Relaxed structures: CuGaCr4S8

One point defect at a time was put into CuGaCr4S8: Cr vacancy; Cu-on-Cr antisite; Cr interstitial. The perfect cell has 28 atoms. Its lattice was held, and the atoms relaxed.

CuGaCr4S8 (F-43m), spin-polarized, not the ground state, relaxed in r2SCAN:
{"group": "F-43m", "cell": {"a": 9.95}, "sites": [["Cr", "16e", 0.1289, 0.1289, 0.6289], ["Cu", "4a", 0, 0, 0], ["Ga", "4c", 0.25, 0.25, 0.25], ["S", "16e", 0.1166, 0.1166, 0.3834], ["S", "16e", 0.133, 0.133, 0.867]]}

CuGaCr4S8 (F-43m), spin-polarized, not the ground state, relaxed in PBEsol:
{"group": "F-43m", "cell": {"a": 9.817}, "sites": [["Cr", "16e", 0.1287, 0.1287, 0.6287], ["Cu", "4a", 0, 0, 0], ["Ga", "4c", 0.25, 0.25, 0.25], ["S", "16e", 0.1148, 0.1148, 0.3852], ["S", "16e", 0.1329, 0.1329, 0.8671]]}

A neutral Cr vacancy in CuGaCr4S8 (F-43m), 28-atom cell, spin-polarized, not the ground state, relaxed in r2SCAN:
27
Lattice="0 4.9751 -4.9751 0 4.9751 4.9751 9.9503 0 0" pbc="T T T"
Cu 9.924 4.967 -4.967
S 3.853 3.782 -3.782
S 6.157 6.096 -3.829
Cr 3.749 6.2 -3.692
S 8.749 3.637 -3.637
Ga 2.463 2.54 -2.54
S 8.632 1.353 -1.353
Cr 6.245 1.289 -1.289
Cr 8.62 3.735 -1.335
Cr 1.256 6.259 -1.284
S 3.646 6.279 -1.304
S 3.809 1.166 -1.166
S 6.333 3.606 -1.178
S 1.129 3.824 -1.152
S 8.739 6.186 -1.211
Cr 3.749 8.667 -1.225
S 6.157 8.804 -1.12
Cu 5.003 4.957 0.018
S 8.806 3.86 1.115
S 1.129 6.127 1.151
Cr 8.62 6.31 1.241
S 1.334 1.326 1.324
Cr 1.277 3.697 1.278
S 3.651 3.624 1.351
S 6.333 6.153 1.369
Ga 7.326 2.588 2.387
S 1.334 3.651 3.649

A neutral Cr vacancy in CuGaCr4S8 (F-43m), 28-atom cell, spin-polarized, not the ground state, relaxed in PBEsol:
27
Lattice="0 4.9084 -4.9084 0 4.9084 4.9084 9.8168 0 0" pbc="T T T"
S 6.06 5.979 -3.795
S 3.821 3.744 -3.744
S 8.643 3.584 -3.584
Cr 3.702 6.112 -3.645
Ga 2.415 2.507 -2.507
Cr 6.168 1.286 -1.286
S 8.518 1.329 -1.329
Cr 8.483 3.678 -1.337
Cr 1.239 6.176 -1.268
S 3.602 6.195 -1.287
S 6.253 3.55 -1.161
S 8.625 6.094 -1.186
Cr 3.702 8.554 -1.204
S 3.774 1.142 -1.142
S 1.089 3.788 -1.113
S 6.06 8.704 -1.071
Cu 0.004 0.005 -0.005
Cu 4.925 4.877 0.031
S 8.706 3.831 1.077
S 1.089 6.021 1.12
Cr 8.483 6.245 1.23
S 1.326 1.304 1.303
Cr 1.266 3.64 1.269
S 3.606 3.567 1.342
S 6.253 6.069 1.358
Ga 7.217 2.567 2.341
S 1.326 3.605 3.604

A neutral Cu-on-Cr antisite in CuGaCr4S8 (F-43m), 28-atom cell, spin-polarized, not the ground state, relaxed in r2SCAN:
28
Lattice="0 4.9751 -4.9751 0 4.9751 4.9751 9.9503 0 0" pbc="T T T"
Cu 9.932 4.96 -4.96
S 3.811 3.819 -3.819
Cu 6.275 3.679 -3.679
Cr 3.7 6.249 -3.699
S 8.657 3.637 -3.637
Ga 2.484 2.509 -2.509
Cr 6.258 1.279 -1.279
S 8.633 1.326 -1.326
S 6.316 3.637 -1.298
Cr 8.665 3.697 -1.286
Cr 1.273 6.259 -1.284
S 3.646 6.298 -1.323
Cr 3.7 8.674 -1.274
S 3.812 1.168 -1.168
S 1.157 3.82 -1.157
S 8.774 6.147 -1.172
Cu 5.001 4.976 -0.001
S 6.129 1.155 1.154
S 8.797 3.821 1.154
S 1.157 6.132 1.156
S 1.32 1.325 1.324
Cr 1.277 3.696 1.279
S 3.652 3.65 1.325
S 6.316 6.273 1.338
Cr 8.665 6.261 1.278
Ga 7.423 2.509 2.466
S 1.32 3.651 3.65
S 6.129 3.821 3.82

A neutral Cu-on-Cr antisite in CuGaCr4S8 (F-43m), 28-atom cell, spin-polarized, not the ground state, relaxed in PBEsol:
28
Lattice="0 4.9084 -4.9084 0 4.9084 4.9084 9.8168 0 0" pbc="T T T"
Cu 9.81 4.903 -4.903
S 3.772 3.785 -3.785
Cu 6.209 3.61 -3.61
S 8.577 3.582 -3.582
Cr 3.654 6.161 -3.65
Ga 2.438 2.48 -2.48
Cr 6.171 1.266 -1.266
S 8.517 1.312 -1.312
Cr 8.541 3.656 -1.278
Cr 1.253 6.176 -1.268
S 3.599 6.211 -1.303
Cr 3.654 8.558 -1.252
S 6.236 3.578 -1.246
S 8.663 6.06 -1.151
S 3.773 1.141 -1.141
S 1.12 3.789 -1.121
Cu 4.923 4.9 0.008
S 6.029 1.12 1.117
S 8.7 3.794 1.114
S 1.12 6.029 1.12
S 1.304 1.308 1.304
Cr 1.261 3.646 1.263
S 3.601 3.597 1.312
S 6.236 6.155 1.33
Cr 8.541 6.186 1.253
Ga 7.309 2.494 2.415
S 1.304 3.605 3.6
S 6.029 3.792 3.788

A neutral Cr interstitial in CuGaCr4S8 (F-43m), 28-atom cell, spin-polarized, not the ground state, relaxed in r2SCAN:
29
Lattice="0 4.9751 -4.9751 0 4.9751 4.9751 9.9503 0 0" pbc="T T T"
S 8.617 3.708 -3.667
Cr 6.212 3.708 -3.638
Cr 6.212 1.337 -1.267
S 8.617 1.308 -1.267
S 6.287 3.686 -1.289
Cr 8.655 3.705 -1.27
Cr 1.291 6.186 -1.301
S 3.654 6.278 -1.336
S 1.132 3.781 -1.194
S 8.769 6.14 -1.202
Cu 4.964 5 0.025
S 1.155 6.105 1.13
S 6.147 1.196 1.196
Cr 8.735 1.22 1.22
Cr 1.291 3.674 1.211
S 8.769 3.774 1.165
S 3.791 8.78 1.155
S 1.264 1.267 1.267
Cr 3.685 1.261 1.261
S 3.654 3.639 1.303
Cr 8.673 6.243 1.268
S 6.285 6.316 1.341
Ga 2.473 7.433 2.458
Ga 7.287 2.653 2.653
S 1.364 3.544 3.544
Cr 3.68 3.68 3.68
S 3.791 6.13 3.805
S 6.047 3.925 3.925
Cu 0.146 4.774 4.774

A neutral Cr interstitial in CuGaCr4S8 (F-43m), 28-atom cell, spin-polarized, not the ground state, relaxed in PBEsol:
29
Lattice="0 4.9084 -4.9084 0 4.9084 4.9084 9.8168 0 0" pbc="T T T"
Cr 6.128 3.67 -3.585
S 8.499 3.651 -3.615
S 8.499 1.293 -1.257
S 6.208 3.642 -1.266
Cr 8.545 3.655 -1.253
Cr 1.271 6.094 -1.293
S 3.606 6.194 -1.322
Cr 6.128 1.323 -1.238
S 1.103 3.738 -1.17
S 8.679 6.037 -1.172
Cu 4.9 4.939 0.03
S 8.679 3.737 1.129
S 1.122 5.994 1.086
S 3.756 8.682 1.123
S 1.239 1.246 1.246
Cr 3.64 1.245 1.245
S 6.054 1.168 1.168
Cr 8.592 1.209 1.209
Cr 1.271 3.615 1.186
Cr 8.555 6.158 1.25
S 3.606 3.586 1.286
S 6.204 6.24 1.332
Ga 2.44 7.325 2.417
Ga 7.198 2.636 2.636
S 1.345 3.489 3.489
Cr 3.633 3.631 3.631
S 3.756 6.031 3.773
S 5.95 3.898 3.898
Cu 0.127 4.71 4.71
